TiWCo6 (P-6m2)

This crystal was modelled from TaWCo6 (P-6m2; itself made from TaMoCo6 by substitution) by replacing Ta by Ti.

Method
The geometry is from PBE (GPAW, 650 eV cutoff) under symmetry constraints. Single-point runs followed with r2SCAN (VASP). Values from the machine-learned potential PET-OMat-S and PBEsol (VASP) follow a separate relaxation.

Computing times, on virtual CPUs of a shared server
Method | k-points | One run
PBE (GPAW) | 8×8×8 | 1.8 min on 4 CPUs
PBEsol (VASP) | 8×8×8 | not given
r2SCAN (VASP) | 8×8×8 | not given
PET-OMat-S | n/a | under 1 s on 1 CPU
One run is the wall time to compute the 8-atom cell from scratch, at fixed geometry with those k-points, plus any analysis of its bands, orbitals and charges, which differs between methods.

The density of states is a broadened average over interpolated bands, and can be 20% or more from the value at the Fermi level itself. The properties listed below are for a state with no moment on Co.

Structure
{"space_group": "P-6m2 (No. 187)", "abc_angstrom": [5.093, 5.093, 4.103], "angles": [90, 90, 120], "sites": [["Co", "3j", 0.1735, 0.347, 0], ["Co", "3k", 0.0112, 0.5056, 0.5], ["Ti", "1b", 0, 0, 0.5], ["W", "1e", 0.6667, 0.3333, 0]]}

Properties
Property | Method and value
Formation energy (eV/atom) | PBE gives −0.179, PET-OMat-S gives −0.195, PBEsol gives −0.227
Volume per atom (Å³) | PBE gives 11.52, PET-OMat-S gives 11.49, PBEsol gives 11.03
Bulk modulus (GPa) | PET-OMat-S gives 219
Density of states at E_F (states/eV per atom) | PBE gives 0.97, r2SCAN gives 0.85, PBEsol gives 0.95

It has no band gap in PBE, and the states at the Fermi level are mainly Co d.

Stability
At 0 K, PET-OMat-S finds no imaginary vibration in a supercell of 64 atoms.